Relaxed structures: MgZnO2

One point defect at a time was put into MgZnO2: O vacancy (site 1 of 6); Mg vacancy (site 3 of 3); Zn vacancy (site 1 of 3). The perfect cell has 48 atoms. Its lattice was held, and the atoms relaxed.

A neutral O vacancy (site 1 of 6) in MgZnO2 (P3m1), 48-atom cell, relaxed in r2SCAN:
{"group": "P3m1", "cell": {"a": 5.997, "c": 14.651}, "sites": [["Mg", "1a", 0, 0, 0.1717], ["Mg", "1a", 0, 0, 0.6699], ["Mg", "1c", "2/3", "1/3", 0.3367], ["Mg", "3d", 0.0001, 0.5, 0.6699], ["Mg", "3d", 0.1656, 0.3311, 0.3378], ["Mg", "3d", 0.5011, 0.0022, 0.1705], ["O", "1a", 0, 0, 0.4181], ["O", "1a", 0, 0, 0.9198], ["O", "1b", "1/3", "2/3", 0.7506], ["O", "1c", "2/3", "1/3", 0.0903], ["O", "1c", "2/3", "1/3", 0.5894], ["O", "3d", 0.1663, 0.3327, 0.09], ["O", "3d", 0.1666, 0.3333, 0.5889], ["O", "3d", 0.3333, 0.1667, 0.2542], ["O", "3d", 0.3334, 0.1667, 0.7506], ["O", "3d", 0.5, 0, 0.9204], ["O", "3d", 0.5003, 0.0007, 0.4184], ["Zn", "1b", "1/3", "2/3", 0.005], ["Zn", "1b", "1/3", "2/3", 0.5033], ["Zn", "1c", "2/3", "1/3", 0.8359], ["Zn", "3d", 0.1667, 0.3334, 0.8359], ["Zn", "3d", 0.3328, 0.1664, 0.0043], ["Zn", "3d", 0.3339, 0.1669, 0.504]]}

A neutral O vacancy (site 1 of 6) in MgZnO2 (P3m1), 48-atom cell, relaxed in PBEsol:
{"group": "P3m1", "cell": {"a": 6.005, "c": 14.643}, "sites": [["Mg", "1b", "1/3", "2/3", 0.3369], ["Mg", "1c", "2/3", "1/3", 0.1713], ["Mg", "1c", "2/3", "1/3", 0.67], ["Mg", "3d", 0.1666, 0.3333, 0.67], ["Mg", "3d", 0.1678, 0.3356, 0.1701], ["Mg", "3d", 0.3356, 0.1678, 0.3382], ["O", "1a", 0, 0, 0.7508], ["O", "1b", "1/3", "2/3", 0.0898], ["O", "1b", "1/3", "2/3", 0.5894], ["O", "1c", "2/3", "1/3", 0.4186], ["O", "1c", "2/3", "1/3", 0.9197], ["O", "3d", 0, 0.5, 0.7508], ["O", "3d", 0.1667, 0.3334, 0.9203], ["O", "3d", 0.1669, 0.3339, 0.4187], ["O", "3d", 0.3334, 0.1667, 0.5889], ["O", "3d", 0.3339, 0.1669, 0.0896], ["O", "3d", 0.5, 0, 0.2542], ["Zn", "1a", 0, 0, 0.0048], ["Zn", "1a", 0, 0, 0.5036], ["Zn", "1b", "1/3", "2/3", 0.8359], ["Zn", "3d", 0.0006, 0.5003, 0.5042], ["Zn", "3d", 0.3332, 0.1666, 0.8359], ["Zn", "3d", 0.5003, 0.0006, 0.0041]]}

A neutral Zn vacancy (site 1 of 3) in MgZnO2 (P3m1), 48-atom cell, spin-polarized, relaxed in r2SCAN:
{"group": "P3m1", "cell": {"a": 5.997, "c": 14.651}, "sites": [["Mg", "1b", "1/3", "2/3", 0.3354], ["Mg", "1c", "2/3", "1/3", 0.1746], ["Mg", "1c", "2/3", "1/3", 0.6707], ["Mg", "3d", 0.1634, 0.3268, 0.663], ["Mg", "3d", 0.1667, 0.3333, 0.1734], ["Mg", "3d", 0.3275, 0.1638, 0.3421], ["O", "1a", 0, 0, 0.2565], ["O", "1a", 0, 0, 0.748], ["O", "1b", "1/3", "2/3", 0.0894], ["O", "1b", "1/3", "2/3", 0.5898], ["O", "1c", "2/3", "1/3", 0.4174], ["O", "1c", "2/3", "1/3", 0.9212], ["O", "3d", 0.0012, 0.5006, 0.7521], ["O", "3d", 0.1661, 0.3322, 0.9199], ["O", "3d", 0.1762, 0.3524, 0.4177], ["O", "3d", 0.3323, 0.1662, 0.0903], ["O", "3d", 0.3528, 0.1764, 0.5899], ["O", "3d", 0.5003, 0.0007, 0.2535], ["Zn", "1a", 0, 0, 0.0058], ["Zn", "1b", "1/3", "2/3", 0.8332], ["Zn", "3d", 0.3326, 0.1663, 0.8345], ["Zn", "3d", 0.5001, 0.0002, 0.503], ["Zn", "3d", 0.5002, 0.0004, 0.0057]]}

A neutral Zn vacancy (site 1 of 3) in MgZnO2 (P3m1), 48-atom cell, spin-polarized, relaxed in PBEsol:
{"group": "P3m1", "cell": {"a": 6.005, "c": 14.643}, "sites": [["Mg", "1b", "1/3", "2/3", 0.3356], ["Mg", "1c", "2/3", "1/3", 0.1743], ["Mg", "1c", "2/3", "1/3", 0.6709], ["Mg", "3d", 0.1634, 0.3267, 0.6629], ["Mg", "3d", 0.1667, 0.3333, 0.1731], ["Mg", "3d", 0.3275, 0.1637, 0.3424], ["O", "1a", 0, 0, 0.2563], ["O", "1a", 0, 0, 0.7485], ["O", "1b", "1/3", "2/3", 0.0888], ["O", "1b", "1/3", "2/3", 0.5897], ["O", "1c", "2/3", "1/3", 0.4178], ["O", "1c", "2/3", "1/3", 0.9212], ["O", "3d", 0.0016, 0.5008, 0.7526], ["O", "3d", 0.1661, 0.3321, 0.9199], ["O", "3d", 0.1759, 0.3518, 0.4179], ["O", "3d", 0.3324, 0.1662, 0.0897], ["O", "3d", 0.3523, 0.1762, 0.5901], ["O", "3d", 0.5004, 0.0008, 0.2534], ["Zn", "1a", 0, 0, 0.0056], ["Zn", "1b", "1/3", "2/3", 0.8333], ["Zn", "3d", 0.3325, 0.1663, 0.8344], ["Zn", "3d", 0.5002, 0.0003, 0.5031], ["Zn", "3d", 0.5002, 0.0004, 0.0054]]}
